Relaxed structures: Hg2Be3Se3Te2

A uniaxial stress strained Hg2Be3Se3Te2 along [010]. Positive strain is tensile. Indices refer to the conventional cell of the ordered crystal (Cm). The atoms and the rest of the lattice relaxed, so that the only stress is the imposed one.

Hg2Be3Se3Te2 (Cm), -2% uniaxial strain along [010], relaxed in HSE06 (VASP):
{"group": "Cm", "cell": {"a": 13.421, "b": 3.916, "c": 10.012, "beta": 117.93}, "sites": [["Be", "2a", 0.2215, 0, 0.8279], ["Be", "2a", 0.2956, 0.5, 0.1736], ["Be", "2a", 0.4905, 0.5, 0.9984], ["Hg", "2a", 0.0944, 0.5, 0.4061], ["Hg", "2a", 0.3942, 0, 0.5776], ["Se", "2a", 0.2034, 0, 0.5967], ["Se", "2a", 0.3091, 0.5, 0.9553], ["Se", "2a", 0.3682, 0, 0.3001], ["Te", "2a", 0.0257, 0, 0.7814], ["Te", "2a", 0.0974, 0.5, 0.1329]]}

Hg2Be3Se3Te2 (Cm), -2% uniaxial strain along [010], relaxed in PBEsol (VASP):
{"group": "Cm", "cell": {"a": 13.362, "b": 3.898, "c": 9.965, "beta": 117.91}, "sites": [["Be", "2a", 0.222, 0, 0.829], ["Be", "2a", 0.2957, 0.5, 0.1738], ["Be", "2a", 0.4904, 0.5, 0.9984], ["Hg", "2a", 0.0939, 0.5, 0.4063], ["Hg", "2a", 0.3937, 0, 0.5766], ["Se", "2a", 0.2035, 0, 0.597], ["Se", "2a", 0.3092, 0.5, 0.9553], ["Se", "2a", 0.368, 0, 0.2994], ["Te", "2a", 0.0259, 0, 0.7813], ["Te", "2a", 0.0977, 0.5, 0.1329]]}

Hg2Be3Se3Te2 (Cm), -2% uniaxial strain along [010], relaxed in r2SCAN (VASP):
{"group": "Cm", "cell": {"a": 13.457, "b": 3.927, "c": 10.054, "beta": 117.9}, "sites": [["Be", "2a", 0.221, 0, 0.8279], ["Be", "2a", 0.2958, 0.5, 0.1741], ["Be", "2a", 0.4897, 0.5, 0.9984], ["Hg", "2a", 0.096, 0.5, 0.4067], ["Hg", "2a", 0.3945, 0, 0.5757], ["Se", "2a", 0.204, 0, 0.598], ["Se", "2a", 0.3087, 0.5, 0.9556], ["Se", "2a", 0.3684, 0, 0.2994], ["Te", "2a", 0.0248, 0, 0.781], ["Te", "2a", 0.0971, 0.5, 0.1331]]}

Hg2Be3Se3Te2 (Cm), -1% uniaxial strain along [010], relaxed in HSE06 (VASP):
{"group": "Cm", "cell": {"a": 13.405, "b": 3.956, "c": 9.994, "beta": 118.14}, "sites": [["Be", "2a", 0.0093, 0, 0.001], ["Be", "2a", 0.2044, 0, 0.8265], ["Be", "2a", 0.2786, 0.5, 0.1723], ["Hg", "2a", 0.1049, 0.5, 0.4218], ["Hg", "2a", 0.4052, 0, 0.5928], ["Se", "2a", 0.1322, 0.5, 0.7005], ["Se", "2a", 0.1912, 0, 0.0451], ["Se", "2a", 0.2967, 0.5, 0.4038], ["Te", "2a", 0.4028, 0, 0.8672], ["Te", "2a", 0.4747, 0.5, 0.219]]}

Hg2Be3Se3Te2 (Cm), -1% uniaxial strain along [010], relaxed in PBEsol (VASP):
{"group": "Cm", "cell": {"a": 13.346, "b": 3.938, "c": 9.945, "beta": 118.14}, "sites": [["Be", "2a", 0.2221, 0, 0.8289], ["Be", "2a", 0.2956, 0.5, 0.1737], ["Be", "2a", 0.4906, 0.5, 0.999], ["Hg", "2a", 0.0942, 0.5, 0.4075], ["Hg", "2a", 0.3946, 0, 0.5772], ["Se", "2a", 0.2035, 0, 0.5965], ["Se", "2a", 0.3089, 0.5, 0.9548], ["Se", "2a", 0.3675, 0, 0.2987], ["Te", "2a", 0.0256, 0, 0.7809], ["Te", "2a", 0.0974, 0.5, 0.1329]]}

Hg2Be3Se3Te2 (Cm), -1% uniaxial strain along [010], relaxed in r2SCAN (VASP):
{"group": "Cm", "cell": {"a": 13.442, "b": 3.967, "c": 10.035, "beta": 118.12}, "sites": [["Be", "2a", 0.221, 0, 0.8277], ["Be", "2a", 0.2957, 0.5, 0.174], ["Be", "2a", 0.4899, 0.5, 0.999], ["Hg", "2a", 0.0963, 0.5, 0.4079], ["Hg", "2a", 0.3954, 0, 0.5763], ["Se", "2a", 0.204, 0, 0.5974], ["Se", "2a", 0.3084, 0.5, 0.9551], ["Se", "2a", 0.368, 0, 0.2987], ["Te", "2a", 0.0245, 0, 0.7807], ["Te", "2a", 0.0968, 0.5, 0.1331]]}

Hg2Be3Se3Te2 (Cm), +1% uniaxial strain along [010], relaxed in HSE06 (VASP):
{"group": "Cm", "cell": {"a": 13.375, "b": 4.036, "c": 9.958, "beta": 118.59}, "sites": [["Be", "2a", 0.2214, 0, 0.8274], ["Be", "2a", 0.2954, 0.5, 0.1733], ["Be", "2a", 0.4912, 0.5, 0.0001], ["Hg", "2a", 0.0955, 0.5, 0.4095], ["Hg", "2a", 0.3969, 0, 0.5793], ["Se", "2a", 0.203, 0, 0.5951], ["Se", "2a", 0.3083, 0.5, 0.9541], ["Se", "2a", 0.3671, 0, 0.2982], ["Te", "2a", 0.0245, 0, 0.7802], ["Te", "2a", 0.0968, 0.5, 0.1327]]}

Hg2Be3Se3Te2 (Cm), +1% uniaxial strain along [010], relaxed in PBEsol (VASP):
{"group": "Cm", "cell": {"a": 13.315, "b": 4.017, "c": 9.906, "beta": 118.62}, "sites": [["Be", "2a", 0.2222, 0, 0.8287], ["Be", "2a", 0.2955, 0.5, 0.1736], ["Be", "2a", 0.4911, 0.5, 0.0003], ["Hg", "2a", 0.0948, 0.5, 0.41], ["Hg", "2a", 0.3965, 0, 0.5784], ["Se", "2a", 0.2033, 0, 0.5954], ["Se", "2a", 0.3083, 0.5, 0.9538], ["Se", "2a", 0.3666, 0, 0.2971], ["Te", "2a", 0.0248, 0, 0.7802], ["Te", "2a", 0.0969, 0.5, 0.1327]]}

Hg2Be3Se3Te2 (Cm), +1% uniaxial strain along [010], relaxed in r2SCAN (VASP):
{"group": "Cm", "cell": {"a": 13.412, "b": 4.047, "c": 9.999, "beta": 118.6}, "sites": [["Be", "2a", 0.2209, 0, 0.8273], ["Be", "2a", 0.2955, 0.5, 0.1737], ["Be", "2a", 0.4904, 0.5, 0.0002], ["Hg", "2a", 0.0969, 0.5, 0.4103], ["Hg", "2a", 0.3973, 0, 0.5775], ["Se", "2a", 0.2038, 0, 0.5964], ["Se", "2a", 0.3078, 0.5, 0.9543], ["Se", "2a", 0.3672, 0, 0.2973], ["Te", "2a", 0.0237, 0, 0.7799], ["Te", "2a", 0.0965, 0.5, 0.133]]}

Hg2Be3Se3Te2 (Cm), +2% uniaxial strain along [010], relaxed in HSE06 (VASP):
{"group": "Cm", "cell": {"a": 13.361, "b": 4.076, "c": 9.94, "beta": 118.83}, "sites": [["Be", "2a", 0.2213, 0, 0.8273], ["Be", "2a", 0.2953, 0.5, 0.1732], ["Be", "2a", 0.4914, 0.5, 0.0007], ["Hg", "2a", 0.0959, 0.5, 0.4106], ["Hg", "2a", 0.3977, 0, 0.58], ["Se", "2a", 0.2028, 0, 0.5946], ["Se", "2a", 0.3081, 0.5, 0.9537], ["Se", "2a", 0.3667, 0, 0.2976], ["Te", "2a", 0.0241, 0, 0.7798], ["Te", "2a", 0.0966, 0.5, 0.1325]]}

Hg2Be3Se3Te2 (Cm), +2% uniaxial strain along [010], relaxed in PBEsol (VASP):
{"group": "Cm", "cell": {"a": 13.3, "b": 4.057, "c": 9.886, "beta": 118.88}, "sites": [["Be", "2a", 0.2222, 0, 0.8287], ["Be", "2a", 0.2954, 0.5, 0.1735], ["Be", "2a", 0.4914, 0.5, 0.0009], ["Hg", "2a", 0.0952, 0.5, 0.4112], ["Hg", "2a", 0.3974, 0, 0.579], ["Se", "2a", 0.2032, 0, 0.5948], ["Se", "2a", 0.308, 0.5, 0.9533], ["Se", "2a", 0.3661, 0, 0.2963], ["Te", "2a", 0.0245, 0, 0.7798], ["Te", "2a", 0.0967, 0.5, 0.1326]]}

Hg2Be3Se3Te2 (Cm), +2% uniaxial strain along [010], relaxed in r2SCAN (VASP):
{"group": "Cm", "cell": {"a": 13.398, "b": 4.087, "c": 9.98, "beta": 118.85}, "sites": [["Be", "2a", 0.0094, 0, 0.9992], ["Be", "2a", 0.2046, 0, 0.8265], ["Be", "2a", 0.2791, 0.5, 0.1729], ["Hg", "2a", 0.1018, 0.5, 0.4219], ["Hg", "2a", 0.4028, 0, 0.5885], ["Se", "2a", 0.1332, 0.5, 0.7033], ["Se", "2a", 0.1924, 0, 0.0461], ["Se", "2a", 0.2963, 0.5, 0.4041], ["Te", "2a", 0.4037, 0, 0.867], ["Te", "2a", 0.4767, 0.5, 0.2204]]}

Hg2Be3Se3Te2 (Cm), +2% uniaxial strain along [010], other dimensions held, relaxed in HSE06 (VASP):
{"group": "Cm", "cell": {"a": 13.39, "b": 4.076, "c": 9.976, "beta": 118.36}, "sites": [["Be", "2a", 0.2211, 0, 0.8266], ["Be", "2a", 0.2954, 0.5, 0.1735], ["Be", "2a", 0.4913, 0.5, 0.0006], ["Hg", "2a", 0.0959, 0.5, 0.4102], ["Hg", "2a", 0.398, 0, 0.5806], ["Se", "2a", 0.2027, 0, 0.5942], ["Se", "2a", 0.3081, 0.5, 0.9537], ["Se", "2a", 0.367, 0, 0.2984], ["Te", "2a", 0.0241, 0, 0.7798], ["Te", "2a", 0.0964, 0.5, 0.1324]]}

Hg2Be3Se3Te2 (Cm), +2% uniaxial strain along [010], other dimensions held, relaxed in PBEsol (VASP):
{"group": "Cm", "cell": {"a": 13.331, "b": 4.057, "c": 9.925, "beta": 118.38}, "sites": [["Be", "2a", 0.222, 0, 0.8279], ["Be", "2a", 0.2955, 0.5, 0.1738], ["Be", "2a", 0.4913, 0.5, 0.0008], ["Hg", "2a", 0.0952, 0.5, 0.4107], ["Hg", "2a", 0.3976, 0, 0.5797], ["Se", "2a", 0.203, 0, 0.5943], ["Se", "2a", 0.308, 0.5, 0.9534], ["Se", "2a", 0.3665, 0, 0.2973], ["Te", "2a", 0.0245, 0, 0.7797], ["Te", "2a", 0.0965, 0.5, 0.1324]]}

Hg2Be3Se3Te2 (Cm), +2% uniaxial strain along [010], other dimensions held, relaxed in r2SCAN (VASP):
{"group": "Cm", "cell": {"a": 13.427, "b": 4.087, "c": 10.017, "beta": 118.36}, "sites": [["Be", "2a", 0.0095, 0, 0.9993], ["Be", "2a", 0.2046, 0, 0.8262], ["Be", "2a", 0.2793, 0.5, 0.1736], ["Hg", "2a", 0.1015, 0.5, 0.4212], ["Hg", "2a", 0.4028, 0, 0.5889], ["Se", "2a", 0.1329, 0.5, 0.7025], ["Se", "2a", 0.1924, 0, 0.046], ["Se", "2a", 0.2965, 0.5, 0.4046], ["Te", "2a", 0.4039, 0, 0.8672], ["Te", "2a", 0.4766, 0.5, 0.2205]]}
